Relaxed structures: Hf3CrC2N2

Biaxial strain was applied to Hf3CrC2N2 in the (001) plane. Positive strain is tensile. The atoms and the rest of the lattice relaxed, so that the only stress is the imposed one.

Hf3CrC2N2 (P4mm), -1% biaxial strain in the (001) plane, spin-polarized, relaxed in PBE (VASP):
{"group": "P4mm", "cell": {"a": 3.186, "c": 9.01}, "sites": [["C", "1a", 0, 0, 0.2605], ["C", "1b", 0.5, 0.5, 0.995], ["Cr", "1a", 0, 0, 0.4934], ["Hf", "1a", 0, 0, 0.0056], ["Hf", "1b", 0.5, 0.5, 0.2641], ["Hf", "1b", 0.5, 0.5, 0.7397], ["N", "1a", 0, 0, 0.7389], ["N", "1b", 0.5, 0.5, 0.5028]]}

Hf3CrC2N2 (P4mm), -0.5% biaxial strain in the (001) plane, spin-polarized, relaxed in PBE (VASP):
{"group": "P4mm", "cell": {"a": 3.202, "c": 8.992}, "sites": [["C", "1a", 0, 0, 0.2605], ["C", "1b", 0.5, 0.5, 0.9952], ["Cr", "1a", 0, 0, 0.4938], ["Hf", "1a", 0, 0, 0.0052], ["Hf", "1b", 0.5, 0.5, 0.2639], ["Hf", "1b", 0.5, 0.5, 0.7397], ["N", "1a", 0, 0, 0.7391], ["N", "1b", 0.5, 0.5, 0.5027]]}

Hf3CrC2N2 (P4mm), +0.5% biaxial strain in the (001) plane, spin-polarized, relaxed in PBE (VASP):
{"group": "P4mm", "cell": {"a": 3.234, "c": 8.959}, "sites": [["C", "1a", 0, 0, 0.2606], ["C", "1b", 0.5, 0.5, 0.9955], ["Cr", "1a", 0, 0, 0.4942], ["Hf", "1a", 0, 0, 0.0046], ["Hf", "1b", 0.5, 0.5, 0.2634], ["Hf", "1b", 0.5, 0.5, 0.7398], ["N", "1a", 0, 0, 0.7392], ["N", "1b", 0.5, 0.5, 0.5026]]}

Hf3CrC2N2 (P4mm), +1% biaxial strain in the (001) plane, spin-polarized, relaxed in PBE (VASP):
{"group": "P4mm", "cell": {"a": 3.251, "c": 8.943}, "sites": [["C", "1a", 0, 0, 0.2606], ["C", "1b", 0.5, 0.5, 0.9956], ["Cr", "1a", 0, 0, 0.4945], ["Hf", "1a", 0, 0, 0.0044], ["Hf", "1b", 0.5, 0.5, 0.2632], ["Hf", "1b", 0.5, 0.5, 0.7398], ["N", "1a", 0, 0, 0.7393], ["N", "1b", 0.5, 0.5, 0.5025]]}

Hf3CrC2N2 (P4mm), +1% biaxial strain in the (001) plane, other dimensions held, spin-polarized, relaxed in PBE (VASP):
{"group": "P4mm", "cell": {"a": 3.251, "c": 8.975}, "sites": [["C", "1a", 0, 0, 0.2605], ["C", "1b", 0.5, 0.5, 0.9955], ["Cr", "1a", 0, 0, 0.4943], ["Hf", "1a", 0, 0, 0.0046], ["Hf", "1b", 0.5, 0.5, 0.2635], ["Hf", "1b", 0.5, 0.5, 0.7397], ["N", "1a", 0, 0, 0.7393], ["N", "1b", 0.5, 0.5, 0.5026]]}
